Relaxed structures: Zr3Au2Zn4

Films of Zr3Au2Zn4 with (001) faces were cut to different thicknesses. Each has the bulk's composition, and bare surfaces. Indices refer to the conventional cell of the ordered crystal (C2/m). On the hexagonal axes of the simpler crystal in which Zn and Au aren't told apart, (001) is of the type {10-11}. The in-plane lattice was held at the bulk's, and all atoms relaxed.

Zr3Au2Zn4 (C2/m), relaxed in PBEsol:
{"group": "C2/m", "cell": {"a": 9.699, "b": 4.477, "c": 8.294, "beta": 122.42}, "sites": [["Au", "4i", 0.1121, 0.5, 0.277], ["Zn", "4i", 0.0615, 0, 0.3988], ["Zn", "4i", 0.2177, 0.5, 0.0458], ["Zr", "2a", 0, 0, 0], ["Zr", "4i", 0.1655, 0.5, 0.6684]]}

The (001) surface of Zr3Au2Zn4 (C2/m), 7.0 Å film, relaxed in r2SCAN:
9
Lattice="5.3897 0.0141 0 -1.8829 4.0788 0 0 0 18.5839" pbc="T T F"
Zn 0.648 2.773 6.676
Zr 3.254 1.502 7.054
Au 0.539 0.249 7.302
Zn 2.085 3.437 8.905
Zr -0.571 2.21 9.292
Zn 2.162 0.998 9.679
Au 0.201 0.093 11.282
Zr 0.994 2.933 11.53
Zn 3.599 1.661 11.907

The (001) surface of Zr3Au2Zn4 (C2/m), 7.0 Å film, relaxed in PBEsol:
9
Lattice="5.3411 0 0 -1.8766 4.0651 0 0 0 18.5839" pbc="T T F"
Zn 0.668 2.774 6.696
Zr 3.25 1.5 7.078
Au 0.556 0.256 7.325
Zn 2.072 3.422 8.925
Zr -0.572 2.202 9.292
Zn 2.125 0.981 9.659
Au 0.177 0.082 11.259
Zr 0.947 2.903 11.506
Zn 3.529 1.629 11.888

The (001) surface of Zr3Au2Zn4 (C2/m), 14.0 Å film, relaxed in r2SCAN:
18
Lattice="5.3897 0.0141 0 -1.8829 4.0788 0 0 0 25.5853" pbc="T T F"
Zn 0.576 2.74 6.615
Zr 3.181 1.468 6.954
Au 0.435 0.201 7.167
Zn 2.091 3.439 8.878
Zr -0.621 2.188 9.319
Zn 2.073 0.957 9.522
Au 0.198 0.092 11.175
Zr 1.054 2.961 11.578
Zn 3.769 1.74 12.142
Zn 1.79 0.826 13.443
Zr 2.622 3.684 14.007
Au -0.029 2.46 14.41
Zn 3.486 1.609 16.063
Zr 0.79 0.364 16.267
Zn 1.584 3.205 16.707
Au -0.266 2.351 18.419
Zr 2.378 1.098 18.631
Zn 3.1 3.905 18.97

The (001) surface of Zr3Au2Zn4 (C2/m), 14.0 Å film, relaxed in PBEsol:
18
Lattice="5.3411 0 0 -1.8766 4.0651 0 0 0 25.5853" pbc="T T F"
Zn 0.644 2.763 6.693
Zr 3.224 1.488 7.047
Au 0.498 0.23 7.254
Zn 2.114 3.441 8.945
Zr -0.576 2.2 9.36
Zn 2.101 0.97 9.592
Au 0.21 0.097 11.205
Zr 1.027 2.94 11.598
Zn 3.718 1.716 12.13
Zn 1.784 0.824 13.455
Zr 2.598 3.665 13.988
Au -0.05 2.443 14.38
Zn 3.401 1.57 15.993
Zr 0.737 0.34 16.225
Zn 1.512 3.164 16.64
Au -0.337 2.31 18.332
Zr 2.278 1.052 18.538
Zn 2.982 3.842 18.892

The (001) surface of Zr3Au2Zn4 (C2/m), 21.0 Å film, relaxed in r2SCAN:
27
Lattice="5.3897 0.0141 0 -1.8829 4.0788 0 0 0 32.5866" pbc="T T F"
Zn 0.512 2.71 6.562
Zr 3.112 1.436 6.906
Au 0.375 0.173 7.116
Zn 2.027 3.41 8.813
Zr -0.67 2.165 9.25
Zn 2.046 0.944 9.507
Au 0.139 0.064 11.112
Zr 0.986 2.929 11.529
Zn 3.687 1.702 12.056
Zn 1.755 0.81 13.435
Zr 2.581 3.666 13.941
Au -0.107 2.425 14.312
Zn 3.454 1.594 15.995
Zr 0.74 0.342 16.293
Zn 1.534 3.182 16.592
Au -0.295 2.338 18.274
Zr 2.406 1.111 18.645
Zn 3.232 3.966 19.151
Zn 1.3 3.074 20.531
Zr 4.002 1.847 21.057
Au 1.342 0.619 21.474
Zn 2.941 3.832 23.08
Zr 0.267 2.597 23.337
Zn 2.961 1.367 23.774
Au 1.105 0.51 25.47
Zr 1.876 3.34 25.681
Zn -0.914 2.052 26.025

The (001) surface of Zr3Au2Zn4 (C2/m), 21.0 Å film, relaxed in PBEsol:
27
Lattice="5.3411 0 0 -1.8766 4.0651 0 0 0 32.5866" pbc="T T F"
Zn 0.618 2.751 6.689
Zr 3.195 1.475 7.042
Au 0.477 0.22 7.247
Zn 2.091 3.431 8.928
Zr -0.587 2.195 9.345
Zn 2.102 0.97 9.608
Au 0.192 0.089 11.191
Zr 1.009 2.932 11.595
Zn 3.685 1.701 12.103
Zn 1.773 0.819 13.48
Zr 2.582 3.658 13.973
Au -0.089 2.425 14.338
Zn 3.418 1.578 15.994
Zr 0.733 0.338 16.293
Zn 1.512 3.164 16.593
Au -0.323 2.317 18.249
Zr 2.348 1.084 18.614
Zn 3.157 3.923 19.107
Zn 1.245 3.04 20.483
Zr 3.921 1.81 20.992
Au 1.274 0.588 21.395
Zn 2.828 3.771 22.979
Zr 0.176 2.547 23.242
Zn 2.838 1.31 23.658
Au 0.988 0.456 25.34
Zr 1.735 3.267 25.544
Zn 4.312 1.991 25.897
